Crystal record: Zn3HgS2Se2 (Pmm2)

Zn3HgS2Se2 was modelled from Cd3HgS2Se2 (Pmm2; itself made from CdS by substitution) by replacing Cd by Zn.

Structure relaxed by PBE in the program VASP. Also run on that structure: the hybrid HSE06@PBE (GPAW). Relaxed separately: the machine-learned potential PET-OMat-S.

Computing times, on virtual CPUs of a shared server
Method | k-points | One run
PBE (VASP) | 6×3×4 | not given
r2SCAN (VASP) | 6×3×4 | not given
HSE06@PBE (GPAW) | 3×2×2 | 1.7 min on 2 CPUs
PET-OMat-S | n/a | under 1 s on 1 CPU
One run is the wall time to compute the 8-atom cell from scratch, at fixed geometry with those k-points, plus any analysis of its bands, orbitals and charges, which differs between methods.

Spin-orbit coupling is left out of the properties listed below, though the crystal holds Hg. The formation energy's elemental references include the S8 molecule.

{"space_group": "Pmm2 (No. 25)", "abc_angstrom": [4.018, 8.117, 5.739], "angles": [90, 90, 90], "sites": [["S", "2g", 0, 0.2674, 0.737], ["Se", "1c", 0.5, 0, 0.291], ["Se", "1d", 0.5, 0.5, 0.2407], ["Zn", "2h", 0.5, 0.2612, 0.5119], ["Zn", "1b", 0, 0.5, 0.9863], ["Hg", "1a", 0, 0, 0.9841]]}

Zn has 2 S at 2.37 to 2.39 and 2 Se at 2.47 to 2.49 Å; Hg has 2 S at 2.59 and 2 Se at 2.67 Å.

At 0 K, PET-OMat-S finds no imaginary vibration in a supercell of 32 atoms.

Band gap (eV): PBE gives 0.58, HSE06@PBE gives 1.50
Formation energy (eV/atom): PBE gives −0.586, PET-OMat-S gives −0.595
Volume per atom (Å³): PBE gives 23.39, PET-OMat-S gives 23.42
Bulk modulus (GPa): PET-OMat-S gives 57
Harmonic-mean electron mass (m_e): PBE gives 0.081

In PBE the gap is direct; the valence edge is mainly Se p. The force field Stillinger-Weber disagrees on the bulk modulus, giving 76 GPa.